Trigonal KCdYF6 from first principles

This crystal was modelled from RbHgBiF6 (P312) by replacing Hg by Cd, then replacing Bi by Y, then replacing Rb by K.

We optimised the atoms and lattice with plane-wave r2SCAN in our DFT code, keeping the symmetry. For comparison we relaxed it with the hybrid HSE06 (our DFT code), PBEsol (our DFT code) and the machine-learned potential PET-MAD-S 1.6.

Computing times, on virtual CPUs of a shared Intel Xeon server
Method | k-points | One run
r2SCAN (our DFT code) | 5×5×4 | 1.8 min on 1 CPU
PBEsol (our DFT code) | 5×5×4 | 1.7 min on 1 CPU
r2SCAN+D3(BJ)-ATM+SOC (our DFT code) | 5×5×4 | 2.6 min on 1 CPU
DSH (VASP) | 3×3×2 | not given
HSE06 (our DFT code) | 3×3×3 | 2.2 min on 1 CPU
PET-MAD-S 1.6 | n/a | under 1 s on 1 CPU
One run is the wall time to compute the 9-atom cell from scratch, at fixed geometry with those k-points, plus any analysis of its bands, orbitals and charges, which differs between methods. One run of DSH (VASP) leaves out the run for its permittivity. Semilocal runs correct the energies, forces and stresses of HSE06 (our DFT code) for a coarse k-mesh, and a single run's time leaves them out.

The HSE06 k-mesh is coarse, which can put its gap about 0.05 eV off.

The crystal is trigonal (P312). Its primitive cell in extended XYZ format, in Å:
9
Lattice="5.9947 0 0 -2.9973 5.1915 0 0 0 5.293" pbc="T T T"
F -1.074 1.938 3.781
F 1.856 3.292 3.781
F -0.782 5.153 3.781
F 0.782 5.153 1.511
F 1.074 1.938 1.511
F -1.856 3.292 1.511
K 0 0 0
Cd 2.997 1.731 2.646
Y 0 3.461 2.646

K has 6 F at 2.68 Å; Y has 6 F at 2.18 Å; Cd has 6 F at 2.24 Å.

At 0 K, r2SCAN finds no imaginary vibration at the zone centre.

Band gap (eV): r2SCAN gives 5.87, HSE06 gives 7.23, PBEsol gives 5.13
Formation energy (eV/atom): r2SCAN gives −3.412, HSE06 gives −3.315, PBEsol gives −3.142, PET-MAD-S 1.6 gives −3.441
Volume per atom (Å³): r2SCAN gives 18.30, HSE06 gives 18.97, PBEsol gives 18.47, PET-MAD-S 1.6 gives 18.33
Mean static permittivity: r2SCAN gives 6.0, PBEsol gives 6.2
Bulk modulus (GPa): HSE06 gives 26, PBEsol gives 26, PET-MAD-S 1.6 gives 28
Harmonic-mean electron mass (m_e): r2SCAN gives 0.651, HSE06 gives 0.648, PBEsol gives 0.662

In r2SCAN the gap is nearly direct; the valence edge is mainly F p; the conduction edge is mainly K s and Cd s. The hybrid DSH in the program VASP disagrees on the band gap, giving 11.48 eV.